Crystal record: CaGe2As2 (R-3m)

The starting structure is a calculated one from the Alexandria database (agm002203647).

How was it computed?
Our DFT code relaxed the cell in r2SCAN+rVV10, with our DFT code's soft PAW datasets, plane waves to 500 eV, Gaussian smearing of 0.1 eV. A copy was also relaxed with rVV10 (our DFT code).

Computing times, on virtual CPUs of a shared AMD EPYC server
Method | k-points | One run
r2SCAN+rVV10 (our DFT code) | 10×10×10 | 74 s on 1 CPU
r2SCAN+rVV10 (VASP) | 10×10×10 | not given
rVV10 (our DFT code) | 10×10×10 | 46 s on 1 CPU
MS-PBEl (VASP) | 10×10×10 | not given
r2SCAN (GPAW) | 10×10×10 | not given
HSE06 (our DFT code) | 10×10×10 | 82 s on 12 CPUs
HSEsol (our DFT code) | 10×10×10 | 54 s on 12 CPUs
One run is the wall time to compute the 5-atom cell from scratch, at fixed geometry with those k-points, plus any analysis of its bands, orbitals and charges, which differs between methods.

The density of states is a broadened average over interpolated bands, and can be 20% or more from the value at the Fermi level itself.

Where are the atoms?
The crystal is trigonal (R-3m). Its primitive cell in fractional coordinates:
a, b, c = 3.935, 3.935, 8.574 Å; α, β, γ = 103.27°, 90°, 120°
Ca 0 0 0
Ge 0.7938 0.5875 0.3813
Ge 0.2062 0.4125 0.6187
As 0.5895 0.1789 0.7684
As 0.4105 0.8211 0.2316

What does the calculation predict?
Formation energy (eV/atom): r2SCAN+rVV10 gives −0.486, rVV10 gives −0.443
Volume per atom (Å³): r2SCAN+rVV10 gives 22.17, rVV10 gives 23.93
Bulk modulus (GPa): rVV10 gives 44
Density of states at E_F (states/eV per atom): r2SCAN+rVV10 gives 0.04, rVV10 gives 0.05
Shear modulus (GPa): rVV10 gives 31
Highest phonon at Γ (cm⁻¹): rVV10 gives 216

It has no band gap in r2SCAN+rVV10. It has none in HSE06 or HSEsol either.

What is known of its stability?
At 0 K, rVV10 finds no imaginary vibration at the zone centre.